Relaxed structures: Ag6SnSb

In Ag6SnSb, one Sn atom in 4 was replaced by Al, Zn or In. All runs used one cell of 32 atoms, in which the atoms and the lattice relaxed.

Al substituting for Sn in Ag6SnSb (Pmm2), 1 in 4, relaxed in PBE:
{"group": "Imm2", "cell": {"a": 9.667, "b": 12.181, "c": 10.542}, "sites": [["Ag", "4c", 0.2435, 0, 0.6691], ["Ag", "4c", 0.2491, 0.5, 0.6638], ["Ag", "4d", 0, 0.1196, 0.0732], ["Ag", "4d", 0, 0.1223, 0.5886], ["Ag", "4d", 0, 0.2446, 0.8372], ["Ag", "4d", 0, 0.2493, 0.3412], ["Ag", "4d", 0, 0.3752, 0.5785], ["Ag", "4d", 0, 0.3756, 0.0802], ["Ag", "8e", 0.2441, 0.1202, 0.9145], ["Ag", "8e", 0.2499, 0.1239, 0.4206], ["Al", "2a", 0, 0, 0.8345], ["Sb", "8e", 0.2483, 0.2477, 0.1648], ["Sn", "2a", 0, 0, 0.3356], ["Sn", "2b", 0, 0.5, 0.3329], ["Sn", "2b", 0, 0.5, 0.8337]]}

Zn substituting for Sn in Ag6SnSb (Pmm2), 1 in 4, relaxed in PBE:
{"group": "Imm2", "cell": {"a": 9.706, "b": 12.158, "c": 10.507}, "sites": [["Ag", "4c", 0.2442, 0, 0.6682], ["Ag", "4c", 0.2496, 0.5, 0.6637], ["Ag", "4d", 0, 0.12, 0.0742], ["Ag", "4d", 0, 0.1229, 0.5882], ["Ag", "4d", 0, 0.2442, 0.8367], ["Ag", "4d", 0, 0.2493, 0.3405], ["Ag", "4d", 0, 0.3749, 0.0791], ["Ag", "4d", 0, 0.3755, 0.5788], ["Ag", "8e", 0.2451, 0.1208, 0.9155], ["Ag", "8e", 0.2499, 0.1238, 0.4199], ["Sb", "8e", 0.2488, 0.2488, 0.1657], ["Sn", "2a", 0, 0, 0.3373], ["Sn", "2b", 0, 0.5, 0.3321], ["Sn", "2b", 0, 0.5, 0.8327], ["Zn", "2a", 0, 0, 0.8347]]}

In substituting for Sn in Ag6SnSb (Pmm2), 1 in 4, relaxed in PBE:
{"group": "Imm2", "cell": {"a": 9.697, "b": 12.205, "c": 10.606}, "sites": [["Ag", "4c", 0.2493, 0, 0.6639], ["Ag", "4c", 0.2499, 0.5, 0.6625], ["Ag", "4d", 0, 0.1232, 0.0787], ["Ag", "4d", 0, 0.1236, 0.5819], ["Ag", "4d", 0, 0.2486, 0.8397], ["Ag", "4d", 0, 0.2495, 0.3406], ["Ag", "4d", 0, 0.3753, 0.5804], ["Ag", "4d", 0, 0.3755, 0.08], ["Ag", "8e", 0.2492, 0.1232, 0.9181], ["Ag", "8e", 0.25, 0.3766, 0.9186], ["In", "2a", 0, 0, 0.8323], ["Sb", "8e", 0.2497, 0.25, 0.1662], ["Sn", "2a", 0, 0, 0.3336], ["Sn", "2b", 0, 0.5, 0.3337], ["Sn", "2b", 0, 0.5, 0.8333]]}
